Monoclinic IrCo2Ni from first principles

The starting structure is that of Ir (Fm-3m), with 1/2 of the Ir replaced by Co and 1/4 of the Ir replaced by Ni in one ordered arrangement.

Method
Quantum ESPRESSO relaxed the cell in PBE, with GBRV 1.5 ultrasoft PBE pseudopotentials, cutoffs of 45 Ry for the orbitals and 360 Ry for the density, and Gaussian smearing of 0.1 eV. A copy was also relaxed with the machine-learned potential PET-OMat-S.

Computing times, on virtual CPUs of a shared server
Method | k-points | One run
PBE (Quantum ESPRESSO) | 7×14×5 | 5.1 min on 16 CPUs
PET-OMat-S | n/a | under 1 s on 1 CPU
One run is the wall time to compute the 8-atom cell from scratch, at fixed geometry with those k-points, plus any analysis of its bands, orbitals and charges, which differs between methods.

The density of states is a broadened average over interpolated bands, and can be 20% or more from the value at the Fermi level itself. Bulk IrCo2Ni was computed with parallel spins. At its relaxed geometry under PBE, the lower of two antiparallel starts ends within 15 meV per magnetic atom, so the true order is left open.

Properties
Property | PBE | PET-OMat-S
Formation energy (eV/atom) | 0.031 | 0.029
Spin moment per atom (μB) | 1.09 | n/a
Volume per atom (Å³) | 11.98 | 11.93
Bulk modulus (GPa) | n/a | 202
Density of states at E_F (states/eV per atom) | 1.22 | n/a

It has no band gap in PBE, and the states at the Fermi level are mainly Co d, Ni d and Ir d.

Stability
At 0 K, PET-OMat-S finds no imaginary vibration in a supercell of 64 atoms. In PBE it is unstable against its elements.

Structure
data_IrCo2Ni
_symmetry_space_group_name_H-M 'P21/m'
_symmetry_Int_Tables_number 11
_cell_length_a 5.14
_cell_length_b 2.612
_cell_length_c 7.14
_cell_angle_alpha 90
_cell_angle_beta 90.34
_cell_angle_gamma 90
loop_
_atom_site_label
_atom_site_fract_x
_atom_site_fract_y
_atom_site_fract_z
Co1 0.1172 0.75 0.3833
Co2 0.3687 0.25 0.6158
Ni1 0.8783 0.25 0.1324
Ir1 0.3725 0.25 0.1333